Relaxed structures from a DFT study of ZnO (P63mc) with F on 2.08% of the O sites (8.8×10²⁰ cm⁻³); periodic array of neutral dopants, at the undoped r2SCAN lattice

They can include metastable forms, forms that only their symmetry keeps from distorting, and reference structures, such as a clean host or a free molecule. Many lattices were held, and may come from another functional.

A doped cell (1 F, 47 O and 48 Zn atoms), relaxed in r2SCAN on the undoped crystal's lattice:
96
Lattice="0 0 -10.4233 -9.7064 -5.604 0 -9.7064 5.604 0" pbc="T T T"
Zn -9.693 -3.731 -10.406
Zn -17.784 -0.925 -10.406
Zn -4.865 -0.925 -10.406
Zn -1.618 -0.934 -10.382
Zn -12.94 1.854 -10.406
Zn -9.708 1.854 -10.406
Zn -3.249 1.873 -10.406
O -6.469 -3.735 -8.455
O -14.56 -0.934 -8.459
O -11.324 -0.936 -8.455
O -8.089 -0.934 -8.459
O -6.473 1.869 -8.455
O -9.705 -3.736 -8.436
O -17.794 -0.933 -8.436
O -4.854 -0.933 -8.436
O -1.618 -0.934 -8.404
O -12.941 1.866 -8.436
O -9.707 1.866 -8.436
O -3.237 1.868 -8.436
Zn -8.08 -4.665 -7.821
Zn -11.324 -4.649 -7.816
Zn -16.17 -1.87 -7.826
Zn -12.944 -1.861 -7.826
Zn -9.705 -1.861 -7.826
Zn -6.478 -1.87 -7.826
Zn -3.253 -1.878 -7.816
Zn -14.565 0.929 -7.826
Zn -11.324 0.924 -7.821
Zn -8.083 0.929 -7.826
Zn -4.861 0.939 -7.821
Zn -9.689 3.726 -7.816
O -11.324 -4.661 -5.817
O -8.086 -4.668 -5.842
O -12.941 -1.867 -5.847
O -9.707 -1.867 -5.847
O -6.472 -1.869 -5.847
O -3.243 -1.872 -5.817
O -14.561 0.934 -5.847
O -11.324 0.931 -5.842
O -8.087 0.934 -5.847
O -4.856 0.936 -5.842
O -9.699 3.732 -5.817
O -6.47 3.735 -5.847
Zn -1.618 -0.934 -5.4
Zn -12.958 -3.725 -5.224
Zn -9.69 -3.725 -5.224
Zn -6.467 -3.734 -5.221
Zn -17.777 -0.925 -5.224
Zn -14.56 -0.934 -5.229
Zn -11.324 -0.939 -5.221
Zn -8.089 -0.934 -5.229
Zn -4.871 -0.925 -5.224
Zn -12.944 1.848 -5.224
Zn -9.705 1.848 -5.224
Zn -6.475 1.87 -5.221
O -14.56 -0.934 -3.251
O -8.089 -0.934 -3.251
O -9.697 -3.745 -3.24
O -6.461 -3.73 -3.241
O -17.798 -0.921 -3.24
O -11.324 -0.946 -3.241
O -4.85 -0.921 -3.24
F -1.618 -0.934 -3.22
O -12.929 1.864 -3.24
O -9.719 1.864 -3.24
O -6.481 1.874 -3.241
O -3.245 1.859 -3.24
Zn -8.069 -4.659 -2.596
Zn -16.164 -1.865 -2.614
Zn -12.952 -1.858 -2.614
Zn -9.697 -1.858 -2.614
Zn -6.484 -1.865 -2.614
Zn -14.563 0.921 -2.614
Zn -11.324 0.911 -2.596
Zn -8.085 0.921 -2.614
Zn -4.873 0.945 -2.596
Zn -11.324 -4.493 -2.538
Zn -3.389 -1.956 -2.538
Zn -9.553 3.648 -2.538
O -8.087 -4.669 -0.626
O -12.942 -1.876 -0.64
O -9.706 -1.876 -0.64
O -6.464 -1.864 -0.64
O -3.227 -1.863 -0.613
O -14.553 0.938 -0.64
O -11.324 0.932 -0.626
O -8.096 0.938 -0.64
O -4.855 0.935 -0.626
O -1.618 0.925 -0.613
O -9.714 3.741 -0.613
O -6.478 3.74 -0.64
Zn -6.464 -3.732 -0.006
Zn -14.56 -0.934 -0.011
Zn -11.324 -0.942 -0.006
Zn -8.089 -0.934 -0.011
Zn -6.478 1.872 -0.006
